Relaxed structures: Pb2Sn2SeTe3

The amount of Sb in Pb2Sn2SeTe3 was varied, by putting it in place of one Te atom (next to 6 Sn) in cells of 32 and 16 atoms. In each cell the atoms and the lattice relaxed.

Pb2Sn2SeTe3 (R3m), relaxed in r2SCAN+SOC (our DFT code):
{"group": "R3m", "cell": {"a": 4.478, "c": 45.076}, "sites": [["Pb", "3a", 0, 0, 0.1231], ["Pb", "3a", 0, 0, 0.8781], ["Se", "3a", 0, 0, 0.7438], ["Sn", "3a", 0, 0, 0.3801], ["Sn", "3a", 0, 0, 0.6298], ["Te", "3a", 0, 0, 0.2503], ["Te", "3a", 0, 0, 0.495], ["Te", "3a", 0, 0, 0.9997]]}

Pb2Sn2SeTe3 (R3m), relaxed in HSE06 (our DFT code):
{"group": "R3m", "cell": {"a": 4.48, "c": 44.511}, "sites": [["Pb", "3a", 0, 0, 0.1223], ["Pb", "3a", 0, 0, 0.8772], ["Se", "3a", 0, 0, 0.745], ["Sn", "3a", 0, 0, 0.3796], ["Sn", "3a", 0, 0, 0.6293], ["Te", "3a", 0, 0, 0.0004], ["Te", "3a", 0, 0, 0.2506], ["Te", "3a", 0, 0, 0.4956]]}

Pb2Sn2SeTe3 (R3m), relaxed in LDA (CP2K):
{"group": "R3m", "cell": {"a": 4.391, "c": 43.186}, "sites": [["Pb", "3a", 0, 0, 0.1243], ["Pb", "3a", 0, 0, 0.8787], ["Se", "3a", 0, 0, 0.2532], ["Sn", "3a", 0, 0, 0.3718], ["Sn", "3a", 0, 0, 0.6205], ["Te", "3a", 0, 0, 0.5038], ["Te", "3a", 0, 0, 0.7492], ["Te", "3a", 0, 0, 0.9984]]}

Sb substituting for Te (next to 6 Sn) in Pb2Sn2SeTe3 (R3m), 8.33% Sb, relaxed in r2SCAN (our DFT code):
{"group": "R3m", "cell": {"a": 8.943, "c": 44.207}, "sites": [["Pb", "3a", 0, 0, 0.1261], ["Pb", "3a", 0, 0, 0.8809], ["Pb", "9b", 0.0037, 0.5019, 0.8813], ["Pb", "9b", 0.1671, 0.3342, 0.459], ["Sb", "3a", 0, 0, 0.9976], ["Se", "3a", 0, 0, 0.2504], ["Se", "9b", 0.167, 0.334, 0.585], ["Sn", "3a", 0, 0, 0.3733], ["Sn", "3a", 0, 0, 0.6226], ["Sn", "9b", 0.0113, 0.5057, 0.6245], ["Sn", "9b", 0.1696, 0.3392, 0.7053], ["Te", "3a", 0, 0, 0.5015], ["Te", "3a", 0, 0, 0.747], ["Te", "9b", 0.0001, 0.5, 0.5019], ["Te", "9b", 0.1667, 0.3334, 0.0799], ["Te", "9b", 0.1668, 0.3336, 0.33]]}

Sb substituting for Te (next to 6 Sn) in Pb2Sn2SeTe3 (R3m), 8.33% Sb, relaxed in PBEsol (our DFT code):
{"group": "R3m", "cell": {"a": 8.829, "c": 43.595}, "sites": [["Pb", "3a", 0, 0, 0.1197], ["Pb", "3a", 0, 0, 0.8748], ["Pb", "9b", 0.0016, 0.5008, 0.8751], ["Pb", "9b", 0.1679, 0.3359, 0.4527], ["Sb", "3a", 0, 0, 0.0024], ["Se", "3a", 0, 0, 0.7479], ["Se", "9b", 0.1669, 0.3338, 0.0807], ["Sn", "3a", 0, 0, 0.3781], ["Sn", "3a", 0, 0, 0.6275], ["Sn", "9b", 0.0069, 0.5034, 0.6287], ["Sn", "9b", 0.1708, 0.3417, 0.7101], ["Te", "3a", 0, 0, 0.2525], ["Te", "3a", 0, 0, 0.4974], ["Te", "9b", 0.0001, 0.5001, 0.2526], ["Te", "9b", 0.1667, 0.3334, 0.336], ["Te", "9b", 0.1668, 0.3336, 0.8306]]}

Sb substituting for Te (next to 6 Sn) in Pb2Sn2SeTe3 (R3m), 8.33% Sb, relaxed in r2SCAN+SOC (our DFT code):
{"group": "R3m", "cell": {"a": 8.911, "c": 44.943}, "sites": [["Pb", "3a", 0, 0, 0.1283], ["Pb", "3a", 0, 0, 0.883], ["Pb", "9b", 0.0034, 0.5017, 0.8829], ["Pb", "9b", 0.1672, 0.3345, 0.4607], ["Sb", "3a", 0, 0, 0.9968], ["Se", "3a", 0, 0, 0.2488], ["Se", "9b", 0.1668, 0.3337, 0.5833], ["Sn", "3a", 0, 0, 0.3746], ["Sn", "3a", 0, 0, 0.6239], ["Sn", "9b", 0.0115, 0.5057, 0.626], ["Sn", "9b", 0.1693, 0.3386, 0.7068], ["Te", "3a", 0, 0, 0.4996], ["Te", "3a", 0, 0, 0.7448], ["Te", "9b", 0.0006, 0.5003, 0.5004], ["Te", "9b", 0.1667, 0.3334, 0.0782], ["Te", "9b", 0.167, 0.3339, 0.3284]]}

Sb substituting for Te (next to 6 Sn) in Pb2Sn2SeTe3 (R3m), 8.33% Sb, relaxed in HSE06 (our DFT code):
{"group": "R3m", "cell": {"a": 8.899, "c": 44.447}, "sites": [["Pb", "3a", 0, 0, 0.1184], ["Pb", "3a", 0, 0, 0.8731], ["Pb", "9b", 0.0007, 0.5004, 0.8738], ["Pb", "9b", 0.1685, 0.337, 0.4516], ["Sb", "3a", 0, 0, 0.0026], ["Se", "3a", 0, 0, 0.7504], ["Se", "9b", 0.0008, 0.5004, 0.7491], ["Sn", "3a", 0, 0, 0.3769], ["Sn", "3a", 0, 0, 0.626], ["Sn", "9b", 0.0051, 0.5026, 0.6274], ["Sn", "9b", 0.1722, 0.3444, 0.7081], ["Te", "3a", 0, 0, 0.2537], ["Te", "3a", 0, 0, 0.4993], ["Te", "9b", 0.0006, 0.5003, 0.0037], ["Te", "9b", 0.1669, 0.3337, 0.8322], ["Te", "9b", 0.1669, 0.3338, 0.5873]]}

Sb substituting for Te (next to 6 Sn) in Pb2Sn2SeTe3 (R3m), 8.33% Sb, relaxed in LDA (CP2K):
{"group": "R3m", "cell": {"a": 8.736, "c": 43.159}, "sites": [["Pb", "3a", 0, 0, 0.1207], ["Pb", "3a", 0, 0, 0.8752], ["Pb", "9b", 0.0023, 0.5012, 0.8755], ["Pb", "9b", 0.1678, 0.3356, 0.4538], ["Sb", "3a", 0, 0, 0.0022], ["Se", "3a", 0, 0, 0.7476], ["Se", "9b", 0.167, 0.3339, 0.0805], ["Sn", "3a", 0, 0, 0.379], ["Sn", "3a", 0, 0, 0.6277], ["Sn", "9b", 0.0084, 0.5042, 0.6291], ["Sn", "9b", 0.1706, 0.3412, 0.7112], ["Te", "3a", 0, 0, 0.2512], ["Te", "3a", 0, 0, 0.4966], ["Te", "9b", 0.0001, 0.5001, 0.2512], ["Te", "9b", 0.1667, 0.3334, 0.3354], ["Te", "9b", 0.1668, 0.3336, 0.8298]]}

Sb substituting for Te (next to 6 Sn) in Pb2Sn2SeTe3 (R3m), 16.7% Sb, relaxed in r2SCAN (our DFT code):
16
Lattice="2.2322 3.8663 0 -2.2322 3.8663 0 -2.2322 -1.2888 29.4149" pbc="T T T"
Sb -2.232 3.866 0.111
Sn 0 2.578 1.717
Se 0 5.155 3.593
Pb -2.232 3.866 5.142
Te 0 2.578 7.251
Pb 0 5.155 9.093
Te -2.232 3.866 11.179
Sn 0 2.578 12.948
Te -2.232 1.289 14.864
Sn -2.232 3.866 16.677
Se 0 2.578 18.319
Pb -2.232 1.289 20.04
Te -2.232 3.866 21.991
Pb 0 2.578 23.972
Te -2.232 1.289 25.889
Sn -2.232 3.866 27.828

Sb substituting for Te (next to 6 Sn) in Pb2Sn2SeTe3 (R3m), 16.7% Sb, relaxed in PBEsol (our DFT code):
16
Lattice="2.2044 3.8181 0 -2.2044 3.8181 0 -2.2044 -1.2727 28.9924" pbc="T T T"
Sb -2.204 3.818 0.114
Sn 0 2.545 1.761
Se 0 5.091 3.51
Pb -2.204 3.818 5.094
Te 0 2.545 7.107
Pb 0 5.091 8.983
Te -2.204 3.818 10.975
Sn 0 2.545 12.774
Te -2.204 1.273 14.612
Sn -2.204 3.818 16.457
Se 0 2.545 18.012
Pb -2.204 1.273 19.768
Te -2.204 3.818 21.649
Pb 0 2.545 23.656
Te -2.204 1.273 25.51
Sn -2.204 3.818 27.46

Sb substituting for Te (next to 6 Sn) in Pb2Sn2SeTe3 (R3m), 16.7% Sb, relaxed in r2SCAN+SOC (our DFT code):
16
Lattice="2.2292 3.861 0 -2.2292 3.861 0 -2.2292 -1.287 29.4171" pbc="T T T"
Sb -2.229 3.861 0.112
Sn 0 2.574 1.72
Se 0 5.148 3.59
Pb -2.229 3.861 5.132
Te 0 2.574 7.259
Pb 0 5.148 9.081
Te -2.229 3.861 11.199
Sn 0 2.574 12.947
Te -2.229 1.287 14.876
Sn -2.229 3.861 16.685
Se 0 2.574 18.314
Pb -2.229 1.287 20.043
Te -2.229 3.861 21.99
Pb 0 2.574 23.967
Te -2.229 1.287 25.894
Sn -2.229 3.861 27.82

Sb substituting for Te (next to 6 Sn) in Pb2Sn2SeTe3 (R3m), 16.7% Sb, relaxed in HSE06 (our DFT code):
16
Lattice="2.2196 3.8444 0 -2.2196 3.8444 0 -2.2196 -1.2815 29.609" pbc="T T T"
Sb -2.22 3.844 0.121
Sn 0 2.563 1.667
Se 0 5.126 3.644
Pb -2.22 3.844 5.138
Te 0 2.563 7.331
Pb 0 5.126 9.117
Te -2.22 3.844 11.284
Sn 0 2.563 13.004
Te -2.22 1.281 15.001
Sn -2.22 3.844 16.755
Se 0 2.563 18.512
Pb -2.22 1.281 20.143
Te -2.22 3.844 22.2
Pb 0 2.563 24.09
Te -2.22 1.281 26.098
Sn -2.22 3.844 27.961

Sb substituting for Te (next to 6 Sn) in Pb2Sn2SeTe3 (R3m), 16.7% Sb, relaxed in LDA (CP2K):
16
Lattice="2.181 3.7776 0 -2.181 3.7776 0 -2.181 -1.2592 28.6787" pbc="T T T"
Sb -2.181 3.778 0.113
Sn 0 2.518 1.764
Se 0 5.037 3.499
Pb -2.181 3.778 5.057
Te 0 2.518 7.028
Pb 0 5.037 8.874
Te -2.181 3.778 10.822
Sn 0 2.518 12.623
Te -2.181 1.259 14.446
Sn -2.181 3.778 16.3
Se 0 2.518 17.83
Pb -2.181 1.259 19.577
Te -2.181 3.778 21.397
Pb 0 2.518 23.399
Te -2.181 1.259 25.193
Sn -2.181 3.778 27.167
